Tetragonal TiNbMoCu5 from first principles

This crystal was derived from TiNbMoAl5 (P4/mmm; itself made from Ti3Al5 by substitution) by replacing Al by Cu.

How was it computed?
Structure relaxed by r2SCAN in our DFT code. Relaxed separately: the hybrid HSE06 (our DFT code) and PBEsol (our DFT code).

Computing times, on virtual CPUs of a shared Intel Xeon server
Method | k-points | One run
r2SCAN (our DFT code) | 10×10×5 | 1.7 min on 1 CPU
r2SCAN (GPAW) | 10×10×5 | not given
PBEsol (our DFT code) | 10×10×5 | 78 s on 1 CPU
r2SCAN (our DFT code, second run) | 10×10×5 | 63 s on 1 CPU
HSEsol (our DFT code) | 8×8×4 | 1.9 min on 4 CPUs
HSE06 (our DFT code) | 8×8×4 | 2 min on 6 CPUs
One run is the wall time to compute the 8-atom cell from scratch, at fixed geometry with those k-points, plus any analysis of its bands, orbitals and charges, which differs between methods.

The resistivity is only the part that phonons cause in a perfect, ordered crystal, by the Boltzmann equation with harmonic phonons and no thermal expansion. In tests, half of 74 compounds measured 1.1 to 2 times r2SCAN's value, or 1.2 to 2.1 times PBEsol's, in part from their defects. A quarter measured more, carbides often several times as much, and a few about a third less than was computed. The mean over directions is the inverse of the mean conductivity, and is near a polycrystal's value. HSE06 tends to make a metal's bands too wide and its moments too large, so a GGA is often nearer to measurement.

Where are the atoms?
The crystal is tetragonal (P4/mmm). Its primitive cell in extended XYZ format, in Å:
8
Lattice="3.7833 0 0 0 3.7833 0 0 0 7.4912" pbc="T T T"
Cu 0 1.892 1.75
Cu 0 1.892 5.741
Cu 1.892 0 1.75
Cu 1.892 0 5.741
Cu 0 0 0
Ti 1.892 1.892 0
Nb 0 0 3.746
Mo 1.892 1.892 3.746

What does the calculation predict?
Property | Method and value
Formation energy (eV/atom) | r2SCAN gives 0.056, HSE06 gives 0.129, PBEsol gives 0.045
Volume per atom (Å³) | r2SCAN gives 13.40, HSE06 gives 13.57, PBEsol gives 13.18
Resistivity from phonons at 300 K (mean over directions), in μΩ cm | PBEsol gives 31.5
Bulk modulus (GPa) | PBEsol gives 180

It has no band gap in r2SCAN. It has none in HSEsol or HSE06 either.

What is known of its stability?
At 0 K, PBEsol finds no imaginary vibration in a supercell of 256 atoms. In r2SCAN it is unstable against its elements.